Relaxed structures: WTiC2

The outermost plane of Ti on both faces of a (11-20) film of WTiC2 was replaced by Zr, Nb or Hf. The film has 20 atoms in its cell. They relaxed, at the in-plane lattice that an earlier step gave it.

A (11-20) film of WTiC2, about 8 Å thick ({110} on the underlying cubic axes), relaxed in PBEsol:
20
Lattice="5.2938 0 0 -1.7487 4.9712 0 0 0 19.0851" pbc="T T F"
C 0.808 1.304 6.453
C 2.738 3.667 6.453
Ti 2.647 0 6.64
W -0.874 2.486 6.732
W 0 0 7.912
C 3.517 1.233 8.011
Ti 1.773 2.486 7.989
C 0.028 3.738 8.011
Ti 2.647 0 9.543
C 0.886 1.229 9.543
W -0.874 2.486 9.543
C 2.659 3.743 9.543
C 3.517 1.233 11.074
Ti 1.773 2.486 11.096
C 0.028 3.738 11.074
W 0 0 11.173
Ti 2.647 0 12.445
W -0.874 2.486 12.353
C 0.808 1.304 12.633
C 2.738 3.667 12.633

A (11-20) film of WTiC2, about 8 Å thick ({110} on the underlying cubic axes), with Zr for the outermost Ti, relaxed in PBEsol:
20
Lattice="5.2938 0 0 -1.7487 4.9712 0 0 0 19.1797" pbc="T T F"
C 0.749 1.332 6.435
C 2.796 3.64 6.435
Zr 2.647 0 6.482
W -0.874 2.486 6.804
W 0 0 8.023
C 3.512 1.233 8.071
Ti 1.773 2.486 8.063
C 0.033 3.738 8.071
Ti 2.647 0 9.59
C 0.9 1.229 9.59
W -0.874 2.486 9.59
C 2.645 3.742 9.59
C 3.512 1.233 11.109
Ti 1.773 2.486 11.117
C 0.033 3.738 11.109
W 0 0 11.156
W -0.874 2.486 12.376
Zr 2.647 0 12.697
C 0.749 1.332 12.745
C 2.796 3.64 12.745

A (11-20) film of WTiC2, about 8 Å thick ({110} on the underlying cubic axes), with Nb for the outermost Ti, relaxed in PBEsol:
20
Lattice="5.2938 0 0 -1.7487 4.9712 0 0 0 19.1797" pbc="T T F"
C 0.81 1.305 6.442
C 2.735 3.666 6.442
Nb 2.647 0 6.635
W -0.874 2.486 6.753
W 0 0 7.958
Ti 1.773 2.486 8.041
C 3.52 1.237 8.07
C 0.025 3.734 8.07
Ti 2.647 0 9.59
C 0.89 1.224 9.59
W -0.874 2.486 9.59
C 2.656 3.747 9.59
C 3.52 1.237 11.11
Ti 1.773 2.486 11.139
C 0.025 3.734 11.11
W 0 0 11.221
W -0.874 2.486 12.427
Nb 2.647 0 12.544
C 0.81 1.305 12.738
C 2.735 3.666 12.738

A (11-20) film of WTiC2, about 8 Å thick ({110} on the underlying cubic axes), with Hf for the outermost Ti, relaxed in PBEsol:
20
Lattice="5.2938 0 0 -1.7487 4.9712 0 0 0 19.1797" pbc="T T F"
C 0.766 1.321 6.449
C 2.779 3.65 6.449
Hf 2.647 0 6.52
W -0.874 2.486 6.79
W 0 0 8.023
C 3.513 1.233 8.066
Ti 1.773 2.486 8.062
C 0.032 3.738 8.066
Ti 2.647 0 9.59
C 0.898 1.233 9.59
W -0.874 2.486 9.59
C 2.647 3.738 9.59
C 3.513 1.233 11.113
Ti 1.773 2.486 11.118
C 0.032 3.738 11.113
W 0 0 11.156
W -0.874 2.486 12.39
Hf 2.647 0 12.66
C 0.766 1.321 12.73
C 2.779 3.65 12.73
